Crystal record: CdSr3CaO5 (Cm)

This crystal was modelled from BaSr4O5 (C2/m) by replacing Ba by Cd, then replacing 25% of the Sr by Ca in an ordered pattern.

r2SCAN: meta-GGA DFT (VASP), gave the structure
HSE06: hybrid DFT (VASP), at the r2SCAN geometry
PBEsol: plane-wave DFT (VASP), relaxed for itself

Computing times, on virtual CPUs of a shared Intel Xeon server
Method | k-points | One run
r2SCAN (VASP) | 7×7×7 | not given
r2SCAN (GPAW) | 7×7×7 | 30 min on 8 CPUs
PBEsol (VASP) | 7×7×7 | not given
HSE06 (VASP) | 4×4×4 | not given
One run is the wall time to compute the 10-atom cell from scratch, at fixed geometry with those k-points, plus any analysis of its bands, orbitals and charges, which differs between methods.

Property | Method and value
Band gap (eV) | r2SCAN gives 3.07, HSE06 gives 3.97, PBEsol gives 2.49
Formation energy (eV/atom) | r2SCAN gives −2.687, PBEsol gives −2.512
Volume per atom (Å³) | r2SCAN gives 15.72, PBEsol gives 15.43
Harmonic-mean electron mass (m_e) | r2SCAN gives 0.410, PBEsol gives 0.373

In r2SCAN the gap is indirect; the valence edge is mainly O p; the conduction edge is mainly Cd s, O p and O s.

At 0 K, the machine-learned potential SevenNet-l3i5 finds no imaginary vibration in a supercell of 40 atoms. Its r2SCAN energy of mixing from CdSr4O5 and CdCa4O5 in the C2/m structure is +15 meV/atom.

The crystal is monoclinic, Cm (No. 8), with a = 11.712 Å, b = 3.557 Å, c = 8.670 Å, β = 119.5°. Its sites are O 2a (0.9953, 0, 0.491), 2a (0.8026, 0, 0.707), 2a (0.2027, 0, 0.288), 2a (0.5997, 0, 0.914), 2a (0.3976, 0, 0.101); Ca 2a (0.7972, 0, 0.197); Sr 2a (0.2037, 0, 0.808), 2a (0.5967, 0, 0.388), 2a (0.4020, 0, 0.604); Cd 2a (0.0024, 0, 0.002).